Relaxed structures: PtSi2

In PtSi2, one Si atom in 16 was replaced by Al, Ga or Bi. All runs used one cell of 24 atoms, in which the atoms and the lattice relaxed.

Al substituting for Si in PtSi2 (Pnnm), 1 in 16, relaxed in r2SCAN (our DFT code):
24
Lattice="-5.6819 -0.0156 -5.6143 5.6819 0.0156 -5.6143 -0.017 -6.0385 -5.6143" pbc="T T T"
Pt -0.019 -6.025 -14.043
Si -1.93 -5.303 -12.637
Si 0.929 -3.767 -11.229
Si -0.938 -2.35 -11.229
Pt -0.039 -0.066 -11.229
Si -1.93 -5.303 -9.82
Si 3.744 -5.295 -9.828
Pt -2.799 -3.01 -9.8
Pt 2.807 -3.003 -9.825
Si 1.903 -0.714 -9.828
Si -4.753 -3.756 -8.452
Pt -0.019 -6.025 -8.414
Si 0.929 -3.74 -8.391
Si -0.919 -2.27 -8.393
Si 4.763 -2.254 -8.45
Si -1.938 -5.31 -7.015
Pt -2.875 -3.018 -7.018
Pt 2.883 -2.995 -7.043
Si -3.778 -0.729 -7.015
Si 1.909 -0.731 -7.023
Al 0.948 -3.775 -5.614
Si -0.987 -2.289 -5.614
Pt -0.002 -0.001 -5.614
Si 1.909 -0.731 -4.206

Al substituting for Si in PtSi2 (Pnnm), 1 in 16, relaxed in PBEsol (our DFT code):
24
Lattice="-5.6837 -0.0179 -5.5614 5.6837 0.0179 -5.5614 -0.0195 -6.0094 -5.5614" pbc="T T T"
Pt -0.022 -5.992 -13.91
Si -1.938 -5.273 -12.517
Si 0.93 -3.761 -11.123
Si -0.933 -2.338 -11.123
Pt -0.04 -0.076 -11.123
Si -1.938 -5.273 -9.729
Si 3.741 -5.26 -9.737
Pt -2.805 -2.996 -9.709
Pt 2.811 -2.986 -9.732
Si 1.907 -0.715 -9.735
Si -4.758 -3.743 -8.364
Si 4.764 -2.233 -8.366
Pt -0.022 -5.992 -8.336
Si 0.926 -3.725 -8.32
Si -0.92 -2.251 -8.318
Pt -2.873 -3.004 -6.952
Pt 2.878 -2.978 -6.975
Si 1.912 -0.732 -6.957
Si -1.943 -5.278 -6.947
Si -3.777 -0.733 -6.949
Al 0.94 -3.774 -5.561
Si -0.982 -2.266 -5.561
Pt -0.003 -0.003 -5.561
Si 1.912 -0.732 -4.166

Al substituting for Si in PtSi2 (Pnnm), 1 in 16, relaxed in r2SCAN-L (VASP):
24
Lattice="-5.6759 -0.0142 -5.6738 5.6759 0.0142 -5.6738 -0.0154 -6.0626 -5.6738" pbc="T T T"
Pt -0.018 -6.05 -14.192
Si -1.93 -5.325 -12.77
Si 0.925 -3.781 -11.348
Si -0.931 -2.358 -11.348
Pt -0.035 -0.06 -11.348
Si -1.93 -5.325 -9.925
Si 3.737 -5.318 -9.933
Pt -2.795 -3.023 -9.906
Pt 2.803 -3.016 -9.927
Si 1.907 -0.717 -9.932
Pt -0.018 -6.05 -8.503
Si -4.753 -3.77 -8.548
Si 0.923 -3.756 -8.474
Si -0.914 -2.28 -8.481
Si 4.762 -2.266 -8.541
Si -1.939 -5.332 -7.088
Pt -2.873 -3.031 -7.094
Pt 2.881 -3.009 -7.115
Si -3.769 -0.731 -7.089
Si 1.912 -0.734 -7.096
Al 0.943 -3.785 -5.674
Si -0.982 -2.298 -5.674
Pt -0.003 -0.001 -5.674
Si 1.912 -0.734 -4.252

Al substituting for Si in PtSi2 (Pnnm), 1 in 16, relaxed in HSE06 (our DFT code):
24
Lattice="-5.6813 -0.0155 -5.5627 5.6813 0.0155 -5.5627 -0.0169 -6.016 -5.5627" pbc="T T T"
Pt -0.019 -6.001 -13.913
Si -1.934 -5.281 -12.521
Si 0.934 -3.756 -11.125
Si -0.937 -2.349 -11.125
Pt -0.04 -0.072 -11.125
Si -1.934 -5.281 -9.729
Si 3.741 -5.271 -9.736
Pt -2.802 -3 -9.71
Pt 2.811 -2.989 -9.734
Si 1.906 -0.713 -9.736
Si -4.754 -3.744 -8.367
Si 4.764 -2.24 -8.364
Pt -0.019 -6.001 -8.338
Si 0.927 -3.728 -8.321
Si -0.917 -2.255 -8.324
Si -1.94 -5.286 -6.952
Pt -2.87 -3.005 -6.954
Pt 2.879 -2.984 -6.978
Si -3.776 -0.728 -6.952
Si 1.911 -0.731 -6.959
Al 0.943 -3.765 -5.563
Si -0.983 -2.28 -5.563
Pt -0.003 0 -5.563
Si 1.911 -0.731 -4.167

Ga substituting for Si in PtSi2 (Pnnm), 1 in 16, relaxed in r2SCAN (our DFT code):
24
Lattice="-5.6742 -0.0165 -5.6252 5.6742 0.0165 -5.6252 -0.0179 -6.0394 -5.6252" pbc="T T T"
Pt -0.013 -6.037 -14.07
Si -1.924 -5.304 -12.662
Si 0.928 -3.764 -11.25
Si -0.935 -2.339 -11.25
Pt -0.049 -0.073 -11.25
Si 1.903 -0.715 -9.854
Si -1.924 -5.304 -9.838
Si 3.74 -5.301 -9.842
Pt -2.784 -3.01 -9.814
Pt 2.807 -3.009 -9.846
Si -4.742 -3.772 -8.47
Si 4.757 -2.264 -8.459
Pt -0.013 -6.037 -8.43
Si 0.933 -3.756 -8.406
Si -0.917 -2.281 -8.416
Pt 2.89 -2.994 -7.061
Si -1.934 -5.317 -7.034
Pt -2.867 -3.025 -7.03
Si -3.771 -0.732 -7.021
Si 1.911 -0.735 -7.039
Ga 0.888 -3.716 -5.625
Si -1.012 -2.254 -5.625
Pt 0.002 0 -5.625
Si 1.911 -0.735 -4.212

Ga substituting for Si in PtSi2 (Pnnm), 1 in 16, relaxed in PBEsol (our DFT code):
24
Lattice="-5.6772 -0.0183 -5.5669 5.6772 0.0183 -5.5669 -0.02 -6.0112 -5.5669" pbc="T T T"
Pt -0.016 -6.007 -13.922
Si -1.933 -5.274 -12.531
Si 0.926 -3.756 -11.134
Si -0.929 -2.323 -11.134
Pt -0.047 -0.074 -11.134
Si 1.906 -0.717 -9.752
Si -1.933 -5.274 -9.737
Si 3.738 -5.267 -9.741
Pt -2.791 -2.996 -9.716
Pt 2.811 -2.993 -9.743
Si -4.747 -3.761 -8.377
Si 4.761 -2.246 -8.369
Pt -0.016 -6.007 -8.345
Si 0.93 -3.743 -8.324
Si -0.916 -2.264 -8.332
Si -1.939 -5.285 -6.96
Pt -2.867 -3.011 -6.958
Pt 2.886 -2.978 -6.984
Si 1.915 -0.736 -6.964
Si -3.771 -0.736 -6.949
Ga 0.881 -3.715 -5.567
Si -1.006 -2.234 -5.567
Pt 0.001 0 -5.567
Si 1.915 -0.736 -4.169

Ga substituting for Si in PtSi2 (Pnnm), 1 in 16, relaxed in r2SCAN-L (VASP):
24
Lattice="-5.668 -0.0161 -5.6935 5.668 0.0161 -5.6935 -0.0174 -6.0615 -5.6935" pbc="T T T"
Pt -0.011 -6.059 -14.242
Si -1.923 -5.325 -12.817
Si 0.923 -3.777 -11.387
Si -0.932 -2.35 -11.387
Pt -0.052 -0.072 -11.387
Si -1.923 -5.325 -9.957
Si 3.733 -5.322 -9.961
Pt 2.801 -3.02 -9.965
Si 1.904 -0.717 -9.976
Pt -2.776 -3.021 -9.931
Si -4.739 -3.784 -8.574
Si 4.757 -2.274 -8.566
Pt -0.011 -6.059 -8.532
Si 0.929 -3.768 -8.506
Si -0.911 -2.291 -8.514
Si -1.935 -5.338 -7.12
Pt -2.867 -3.036 -7.115
Pt 2.892 -3.004 -7.149
Si -3.764 -0.733 -7.104
Si 1.912 -0.736 -7.123
Ga 0.886 -3.729 -5.693
Si -1.011 -2.262 -5.693
Pt 0 0 -5.693
Si 1.912 -0.736 -4.264

Ga substituting for Si in PtSi2 (Pnnm), 1 in 16, relaxed in HSE06 (our DFT code):
24
Lattice="-5.6761 -0.0171 -5.5699 5.6761 0.0171 -5.5699 -0.0186 -6.018 -5.5699" pbc="T T T"
Pt -0.014 -6.015 -13.931
Si -1.929 -5.283 -12.539
Pt -0.018 -6.016 -11.14
Si 0.931 -3.754 -11.14
Si -0.933 -2.338 -11.14
Pt -0.049 -0.077 -11.14
Si 1.906 -0.715 -9.755
Si -1.929 -5.283 -9.74
Si 3.739 -5.278 -9.745
Pt -2.787 -3 -9.718
Pt 2.81 -2.996 -9.748
Si -4.745 -3.764 -8.38
Si 4.763 -2.251 -8.371
Pt -0.014 -6.015 -8.349
Si 0.931 -3.747 -8.33
Si -0.913 -2.268 -8.339
Si -1.937 -5.295 -6.965
Pt -2.866 -3.013 -6.962
Pt 2.889 -2.983 -6.992
Si -3.77 -0.732 -6.955
Si 1.915 -0.734 -6.97
Ga 0.883 -3.701 -5.57
Si -1.016 -2.238 -5.57
Si 1.915 -0.734 -4.169

Bi substituting for Si in PtSi2 (Pnnm), 1 in 16, relaxed in r2SCAN (our DFT code):
24
Lattice="-5.5836 -0.038 -5.9295 5.5836 0.038 -5.9295 -0.0416 -6.0677 -5.9295" pbc="T T T"
Si -1.89 -5.322 -13.403
Pt -0.055 -6.029 -11.859
Si 0.852 -3.75 -11.859
Si -1.112 -2.392 -11.859
Pt -0.077 -0.182 -11.859
Pt 2.754 -3.029 -10.464
Si 3.692 -5.34 -10.378
Si 1.85 -0.73 -10.376
Si -1.89 -5.322 -10.315
Pt -2.7 -3.014 -10.105
Si 0.933 -3.805 -8.985
Si 4.699 -2.253 -8.985
Pt 0.029 -0.017 -8.883
Si -4.65 -3.843 -8.803
Si -0.885 -2.291 -8.803
Pt 2.883 -2.976 -7.683
Si 1.884 -0.724 -7.451
Si -1.892 -5.378 -7.411
Si -3.733 -0.768 -7.413
Pt -2.83 -3.067 -7.324
Bi 0.914 -3.71 -5.929
Si -1.148 -2.059 -5.929
Si 1.884 -0.724 -4.408
Pt 0.029 -0.017 -2.976

Bi substituting for Si in PtSi2 (Pnnm), 1 in 16, relaxed in PBEsol (our DFT code):
24
Lattice="-5.6023 -0.0457 -5.8083 5.6023 0.0457 -5.8083 -0.0501 -6.0588 -5.8083" pbc="T T T"
Si -1.915 -5.308 -13.121
Pt -0.049 -6.008 -11.617
Si 0.858 -3.748 -11.617
Si -1.085 -2.374 -11.617
Pt -0.071 -0.183 -11.617
Si 3.686 -5.318 -10.162
Pt 2.771 -3.025 -10.242
Si 1.875 -0.736 -10.167
Si -1.915 -5.308 -10.112
Pt -2.725 -3.019 -9.928
Si 0.928 -3.819 -8.809
Si 4.719 -2.244 -8.78
Pt 0.029 -0.024 -8.705
Si -4.674 -3.864 -8.616
Si -0.883 -2.29 -8.645
Pt 2.877 -2.974 -7.497
Si -1.916 -5.363 -7.263
Si -3.727 -0.782 -7.258
Si 1.901 -0.733 -7.289
Pt -2.832 -3.07 -7.183
Bi 0.847 -3.697 -5.808
Si -1.18 -2.003 -5.808
Si 1.901 -0.733 -4.328
Pt 0.029 -0.024 -2.912

Bi substituting for Si in PtSi2 (Pnnm), 1 in 16, relaxed in r2SCAN-L (VASP):
24
Lattice="-5.5719 -0.0406 -6.0091 5.5719 0.0406 -6.0091 -0.0442 -6.0894 -6.0091" pbc="T T T"
Si -1.892 -5.347 -13.583
Pt -0.06 -6.051 -12.018
Si 0.84 -3.765 -12.018
Si -1.111 -2.406 -12.018
Pt -0.081 -0.189 -12.018
Pt 2.739 -3.039 -10.603
Si 3.682 -5.361 -10.516
Si -1.892 -5.347 -10.454
Si 1.843 -0.727 -10.513
Pt -2.685 -3.022 -10.239
Si 0.927 -3.815 -9.099
Si 4.694 -2.258 -9.121
Pt 0.03 -0.015 -8.995
Si -4.645 -3.856 -8.928
Si -0.878 -2.299 -8.906
Pt 2.887 -2.982 -7.788
Si -1.89 -5.402 -7.512
Si -3.729 -0.768 -7.514
Si 1.882 -0.72 -7.548
Pt -2.833 -3.079 -7.425
Bi 0.919 -3.726 -6.009
Si -1.146 -2.073 -6.009
Si 1.882 -0.72 -4.47
Pt 0.03 -0.015 -3.023

Bi substituting for Si in PtSi2 (Pnnm), 1 in 16, relaxed in HSE06 (our DFT code):
24
Lattice="-5.6032 -0.0382 -5.8226 5.6032 0.0382 -5.8226 -0.0421 -6.0548 -5.8226" pbc="T T T"
Si -1.905 -5.305 -13.158
Pt -0.051 -6.01 -11.645
Si 0.861 -3.739 -11.645
Si -1.093 -2.382 -11.645
Pt -0.071 -0.176 -11.645
Pt 2.771 -3.023 -10.275
Si 3.694 -5.321 -10.192
Si 1.873 -0.734 -10.188
Si -1.905 -5.305 -10.132
Pt -2.723 -3.013 -9.937
Si 0.933 -3.807 -8.828
Si 4.719 -2.252 -8.797
Si -0.884 -2.29 -8.671
Pt 0.028 -0.022 -8.726
Si -4.67 -3.845 -8.64
Pt 2.88 -2.975 -7.531
Si -1.909 -5.359 -7.276
Si -3.73 -0.772 -7.28
Si 1.899 -0.73 -7.314
Pt -2.832 -3.061 -7.193
Bi 0.882 -3.695 -5.823
Si -1.158 -2.032 -5.823
Si 1.899 -0.73 -4.331
Pt 0.028 -0.022 -2.92
